Computed properties of TiRhZn (C2/c)

This crystal was derived from TiRhCu (C2/c) by replacing Cu by Zn.

Structure relaxed by r2SCAN in a DFT program. Relaxed separately: the hybrid HSE06, PBEsol and the machine-learned potential PET-OMat-S.

Computing times, on virtual CPUs of a shared AMD EPYC server
Method | k-points | One run
r2SCAN | 9×9×8 | 67 s on 1 CPU
PBEsol | 9×9×8 | 58 s on 1 CPU
r2SCAN+SOC | 9×9×8 | 88 s on 2 CPUs
HSE06 | 7×7×7 | 58 s on 4 CPUs
PET-OMat-S | n/a | under 1 s on 1 CPU
One run is the wall time to compute the 6-atom cell from scratch, at fixed geometry with those k-points, plus any analysis of its bands, orbitals and charges, which differs between methods.

HSE06 tends to make a metal's bands too wide and its moments too large, so a GGA is often nearer to measurement. The density of states is a broadened average over interpolated bands, and can be 20% or more from the value at the Fermi level itself.

The crystal is monoclinic (C2/c). Its primitive cell in extended XYZ format, in Å:
6
Lattice="0.6787 -2.2002 -4.2119 0.6787 -2.2002 4.2119 -4.5772 -0.2911 0" pbc="T T T"
Ti -2.754 -2.419 -3.296
Ti -0.466 -2.273 3.296
Zn -2.754 -2.419 -0.609
Zn -0.466 -2.273 0.609
Rh -2.754 -2.419 2.166
Rh -0.466 -2.273 -2.166

Property | r2SCAN | HSE06 | PBEsol | PET-OMat-S
Formation energy (eV/atom) | −0.599 | −0.667 | −0.558 | −0.548
Volume per atom (Å³) | 14.42 | 14.47 | 14.14 | 14.77
Bulk modulus (GPa) | n/a | 164 | 171 | 150
Density of states at E_F (states/eV per atom) | 0.58 | 0.42 | 0.63 | n/a
Shear modulus (GPa) | n/a | 54 | 59 | 49
Debye temperature from elasticity (K) | n/a | 352 | 366 | 334
Highest phonon at Γ (cm⁻¹) | 286 | 295 | 286 | 267

It has no band gap in r2SCAN, and the states at the Fermi level are mainly Ti d. It has none in HSE06 either.

At 0 K, r2SCAN finds no imaginary vibration at the zone centre.